Relaxed structures: AuSbSe2

In AuSbSe2, every Au atom was replaced by Cu, Ag, In or Hg. Each began in the structure of AuSbSe2, and the atoms and the lattice relaxed within its symmetry.

AuSbSe2 (P3m1), unstable to distortion according to a learned potential, relaxed in PBE (Quantum ESPRESSO):
{"group": "P3m1", "cell": {"a": 4.713, "c": 6.313}, "sites": [["Au", "1c", "2/3", "1/3", 0.4813], ["Sb", "1b", "1/3", "2/3", 0.9817], ["Se", "1b", "1/3", "2/3", 0.3918], ["Se", "1c", "2/3", "1/3", 0.8952]]}

AgSbSe2 (P3m1), unstable to distortion according to a learned potential, relaxed in PBE (Quantum ESPRESSO):
{"group": "P3m1", "cell": {"a": 4.758, "c": 6.316}, "sites": [["Ag", "1c", "2/3", "1/3", 0.474], ["Sb", "1b", "1/3", "2/3", 0.9837], ["Se", "1b", "1/3", "2/3", 0.3894], ["Se", "1c", "2/3", "1/3", 0.9029]]}

InSbSe2 (P3m1), held on the lattice of AuSbSe2, relaxed in PBE (Quantum ESPRESSO):
{"group": "P3m1", "cell": {"a": 4.713, "c": 6.313}, "sites": [["In", "1c", "2/3", "1/3", 0.4652], ["Sb", "1b", "1/3", "2/3", 0.9312], ["Se", "1b", "1/3", "2/3", 0.417], ["Se", "1c", "2/3", "1/3", 0.9366]]}
